Relaxed structures: Ca6RhPt

One point defect at a time was put into Ca6RhPt: Ca vacancy (site 1 of 4); Ca vacancy (site 2 of 4); Ca interstitial. The perfect cell has 24 atoms. Its lattice was held, and the atoms relaxed.

Ca6RhPt (Amm2), relaxed in r2SCAN:
{"group": "Amm2", "cell": {"a": 9.411, "b": 4.073, "c": 12.688}, "sites": [["Ca", "2a", 0, 0, 0.9974], ["Ca", "2b", 0.5, 0, 0.1624], ["Ca", "4c", 0.1792, 0, 0.7323], ["Ca", "4c", 0.3155, 0, 0.4306], ["Pt", "2b", 0.5, 0, 0.826], ["Rh", "2a", 0, 0, 0.3378]]}

Ca6RhPt (Amm2), relaxed in PBEsol:
{"group": "Amm2", "cell": {"a": 9.292, "b": 4.035, "c": 12.415}, "sites": [["Ca", "2a", 0, 0, 0.9997], ["Ca", "2b", 0.5, 0, 0.1601], ["Ca", "4c", 0.1802, 0, 0.7319], ["Ca", "4c", 0.314, 0, 0.4309], ["Pt", "2b", 0.5, 0, 0.8263], ["Rh", "2a", 0, 0, 0.3376]]}

A neutral Ca vacancy (site 1 of 4) in Ca6RhPt (Amm2), 24-atom cell, relaxed in r2SCAN:
{"group": "Amm2", "cell": {"a": 9.411, "b": 12.219, "c": 12.688}, "sites": [["Ca", "2b", 0.5, 0, 0.8291], ["Ca", "4c", 0.177, 0, 0.2724], ["Ca", "4c", 0.3147, 0, 0.5643], ["Ca", "4d", 0, 0.1719, 0.4985], ["Ca", "4e", 0.5, 0.1714, 0.337], ["Ca", "8f", 0.1776, 0.1613, 0.7661], ["Ca", "8f", 0.3096, 0.1609, 0.0709], ["Pt", "2b", 0.5, 0, 0.1777], ["Pt", "4e", 0.5, 0.1681, 0.6667], ["Rh", "2a", 0, 0, 0.6453], ["Rh", "4d", 0, 0.175, 0.1868]]}

A neutral Ca vacancy (site 1 of 4) in Ca6RhPt (Amm2), 24-atom cell, relaxed in PBEsol:
{"group": "Amm2", "cell": {"a": 9.292, "b": 12.106, "c": 12.415}, "sites": [["Ca", "2b", 0.5, 0, 0.8304], ["Ca", "4c", 0.178, 0, 0.2738], ["Ca", "4c", 0.3135, 0, 0.5634], ["Ca", "4d", 0, 0.1728, 0.4958], ["Ca", "4e", 0.5, 0.1722, 0.3397], ["Ca", "8f", 0.1783, 0.1605, 0.7664], ["Ca", "8f", 0.3076, 0.1603, 0.071], ["Pt", "2b", 0.5, 0, 0.1788], ["Pt", "4e", 0.5, 0.1684, 0.6656], ["Rh", "2a", 0, 0, 0.6442], ["Rh", "4d", 0, 0.1745, 0.1862]]}

A neutral Ca vacancy (site 2 of 4) in Ca6RhPt (Amm2), 24-atom cell, relaxed in r2SCAN:
{"group": "Amm2", "cell": {"a": 9.411, "b": 12.219, "c": 12.688}, "sites": [["Ca", "2a", 0, 0, 0.0088], ["Ca", "4c", 0.1797, 0, 0.2719], ["Ca", "4c", 0.3178, 0, 0.5666], ["Ca", "4d", 0, 0.1704, 0.5035], ["Ca", "4e", 0.5, 0.1716, 0.3395], ["Ca", "8f", 0.1843, 0.1623, 0.7667], ["Ca", "8f", 0.3169, 0.1614, 0.0698], ["Pt", "2b", 0.5, 0, 0.1865], ["Pt", "4e", 0.5, 0.1745, 0.6567], ["Rh", "2a", 0, 0, 0.6605], ["Rh", "4d", 0, 0.1672, 0.1669]]}

A neutral Ca vacancy (site 2 of 4) in Ca6RhPt (Amm2), 24-atom cell, relaxed in PBEsol:
{"group": "Amm2", "cell": {"a": 9.292, "b": 12.106, "c": 12.415}, "sites": [["Ca", "2a", 0, 0, 0.0066], ["Ca", "4c", 0.1806, 0, 0.2731], ["Ca", "4c", 0.3166, 0, 0.5657], ["Ca", "4d", 0, 0.1711, 0.501], ["Ca", "4e", 0.5, 0.1728, 0.343], ["Ca", "8f", 0.1854, 0.1621, 0.7666], ["Ca", "8f", 0.3158, 0.1603, 0.0697], ["Pt", "2b", 0.5, 0, 0.1889], ["Pt", "4e", 0.5, 0.1746, 0.6554], ["Rh", "2a", 0, 0, 0.6597], ["Rh", "4d", 0, 0.167, 0.1677]]}

A neutral Ca interstitial in Ca6RhPt (Amm2), 24-atom cell, relaxed in r2SCAN:
25
Lattice="0 -6.1096 -6.3438 0 -6.1096 6.3438 -9.4113 0 0" pbc="T T T"
Ca -9.277 -6.11 -6.098
Ca -5.378 -6.11 -4.824
Ca -7.745 -8.362 -3.635
Ca -2.646 -6.11 -3.596
Ca -7.745 -3.858 -3.635
Ca -1.514 -8.844 -3.481
Ca -1.514 -3.375 -3.481
Rh -9.326 -6.11 -2.78
Pt -4.507 -8.037 -2.461
Pt -4.507 -4.182 -2.461
Rh -9.24 -10.273 -1.876
Rh -9.24 -1.947 -1.876
Ca -6.388 -6.11 -1.251
Ca -6.407 -9.936 -0.978
Ca -6.407 -2.283 -0.978
Ca -2.987 -10.101 -0.67
Ca -2.987 -2.118 -0.67
Ca -3.132 -6.11 -0.524
Ca -0.016 -7.947 -0.342
Ca -0.016 -4.272 -0.342
Ca -4.726 -8.047 2.161
Ca -4.726 -4.172 2.161
Ca -7.723 -6.11 2.961
Ca -1.677 -6.11 3.212
Pt -4.702 -6.11 4.488

A neutral Ca interstitial in Ca6RhPt (Amm2), 24-atom cell, relaxed in PBEsol:
25
Lattice="0 -6.053 -6.2073 0 -6.053 6.2073 -9.2916 0 0" pbc="T T T"
Ca -9.143 -6.053 -5.938
Ca -5.414 -6.053 -4.78
Ca -2.695 -6.053 -3.744
Ca -7.647 -8.28 -3.521
Ca -7.647 -3.826 -3.521
Ca -1.504 -8.704 -3.357
Ca -1.504 -3.402 -3.357
Rh -0.045 -6.053 -2.663
Pt -4.479 -7.954 -2.469
Pt -4.479 -4.152 -2.469
Rh -9.133 -10.164 -1.8
Rh -9.133 -1.942 -1.8
Ca -6.276 -6.053 -1.185
Ca -6.313 -9.811 -0.942
Ca -6.313 -2.295 -0.942
Ca -2.934 -10.003 -0.667
Ca -2.971 -6.053 -0.664
Ca -2.934 -2.103 -0.667
Ca -9.263 -7.879 -0.235
Ca -9.263 -4.227 -0.235
Ca -4.643 -7.946 2.068
Ca -4.643 -4.16 2.068
Ca -7.577 -6.053 2.965
Ca -1.633 -6.053 3.124
Pt -4.657 -6.053 4.42
